Relaxed structures: PtCuAl

In PtCuAl, every Cu atom was replaced by Co, Ni or Ir. Each began in the structure of PtCuAl, and the atoms and the lattice relaxed within its symmetry.

PtCuAl (P3m1), relaxed in PBE (GPAW):
{"group": "P3m1", "cell": {"a": 2.852, "c": 6.151}, "sites": [["Al", "1a", 0, 0, 0.665], ["Cu", "1c", "2/3", "1/3", 0.3449], ["Pt", "1b", "1/3", "2/3", 0.9901]]}

PtCoAl (P3m1), spin-polarized, relaxed in PBE (GPAW):
{"group": "P3m1", "cell": {"a": 2.775, "c": 6.114}, "sites": [["Al", "1a", 0, 0, 0.6536], ["Co", "1c", "2/3", "1/3", 0.3516], ["Pt", "1b", "1/3", "2/3", 0.9948]]}

PtIrAl (P3m1), relaxed in PBEsol (VASP):
{"group": "P3m1", "cell": {"a": 2.799, "c": 6.296}, "sites": [["Al", "1a", 0, 0, 0.6642], ["Ir", "1c", "2/3", "1/3", 0.357], ["Pt", "1b", "1/3", "2/3", 0.9788]]}

PtIrAl (P3m1), held on the lattice of PtCuAl, relaxed in PBE (GPAW):
{"group": "P3m1", "cell": {"a": 2.852, "c": 6.151}, "sites": [["Al", "1a", 0, 0, 0.6644], ["Ir", "1c", "2/3", "1/3", 0.3564], ["Pt", "1b", "1/3", "2/3", 0.9791]]}
